Computed properties of Zr3NbTi4Ge4 (Amm2)

This crystal was derived from HfTiGe (I4/mmm) by replacing Hf by Nb, then replacing 75% of the Nb by Zr in an ordered pattern.

Method
The geometry is from r2SCAN (our DFT code, 500 eV cutoff) under symmetry constraints. Values from the hybrid HISS (our DFT code), PBEsol (our DFT code) and the machine-learned potential PET-OMat-S follow a separate relaxation.

Computing times, on virtual CPUs of a shared Intel Xeon server
Method | k-points | One run
r2SCAN (our DFT code) | 6×6×6 | 3.5 min on 1 CPU
PBEsol (our DFT code) | 6×6×6 | 2.2 min on 1 CPU
OFR2 (VASP) | 6×6×6 | not given
HISS (our DFT code) | 6×6×6 | 2 min on 8 CPUs
PET-OMat-S | n/a | under 1 s on 1 CPU
One run is the wall time to compute the 12-atom cell from scratch, at fixed geometry with those k-points, plus any analysis of its bands, orbitals and charges, which differs between methods.

HISS tends to make a metal's bands too wide and its moments too large, so a GGA is often nearer to measurement. HISS is a doubly range-separated hybrid on PBE, with exact exchange only at middle range. The density of states is a broadened average over interpolated bands, and can be 20% or more from the value at the Fermi level itself.

Structure
Orthorhombic, Amm2 (No. 38), with a = 5.335 Å, b = 5.336 Å, c = 14.853 Å
Ti 8f (0.249, 0.250, 0.4993)
Ge 2a (0, 0, 0.3686), 2b (1/2, 0, 0.8687), 2b (1/2, 0, 0.1298), 2a (0, 0, 0.6325)
Zr 2a (0, 0, 0.1803), 2b (1/2, 0, 0.6800), 2b (1/2, 0, 0.3209)
Nb 2a (0, 0, 0.8218)

Properties
Property | Method and value
Formation energy (eV/atom) | r2SCAN gives −0.745, PBEsol gives −0.751, PET-OMat-S gives −0.688
Volume per atom (Å³) | r2SCAN gives 17.62, HISS gives 17.35, PBEsol gives 17.13, PET-OMat-S gives 17.74
Bulk modulus (GPa) | PBEsol gives 144, PET-OMat-S gives 130
Density of states within 0.4 eV of E_F (states/eV per atom) | r2SCAN gives 0.81, HISS gives 0.60, PBEsol gives 0.81
Shear modulus (GPa) | PBEsol gives 69, PET-OMat-S gives 66
Debye temperature from elasticity (K) | PBEsol gives 410, PET-OMat-S gives 402

It has no band gap in r2SCAN, and the states at the Fermi level are mainly Ti d and Zr d. It has none in HISS either.

Stability
At 0 K, r2SCAN finds no imaginary vibration at the zone centre.